Cubic Be4AgZn from first principles

Be4AgZn was built from Be4CuZn (F-43m; itself made from Be2Cu by substitution) by replacing Cu by Ag.

How was it computed?
We optimised the atoms and lattice with plane-wave PBE in VASP, keeping the symmetry. For comparison we relaxed it with the machine-learned potential PET-OMat-S.

Computing times, on virtual CPUs of a shared server
Method | k-points | One run
PBE (VASP) | 10×10×10 | not given
r2SCAN+D3(BJ) (GPAW) | 10×10×10 | 60 s on 4 CPUs
PET-OMat-S | n/a | under 1 s on 1 CPU
One run is the wall time to compute the 6-atom cell from scratch, at fixed geometry with those k-points, plus any analysis of its bands, orbitals and charges, which differs between methods.

The density of states is a broadened average over interpolated bands, and can be 20% or more from the value at the Fermi level itself.

Where are the atoms?
The crystal is cubic (F-43m). Its primitive cell in POSCAR format:
Be4AgZn
1.0
0 3.1533 3.1533
3.1533 0 3.1533
3.1533 3.1533 0
Be Ag Zn
4 1 1
Direct
0.3748 0.8751 0.8751
0.8751 0.8751 0.8751
0.8751 0.8751 0.3748
0.8751 0.3748 0.8751
0.5 0.5 0.5
0.25 0.25 0.25

What does the calculation predict?
Property | Method and value
Formation energy (eV/atom) | PBE gives 0.016, PET-OMat-S gives −0.006
Volume per atom (Å³) | PBE gives 10.45, PET-OMat-S gives 10.41
Bulk modulus (GPa) | PET-OMat-S gives 120
Density of states at E_F (states/eV per atom) | PBE gives 0.15

It has no band gap in PBE.

What is known of its stability?
At 0 K, PET-OMat-S finds no imaginary vibration in a supercell of 48 atoms.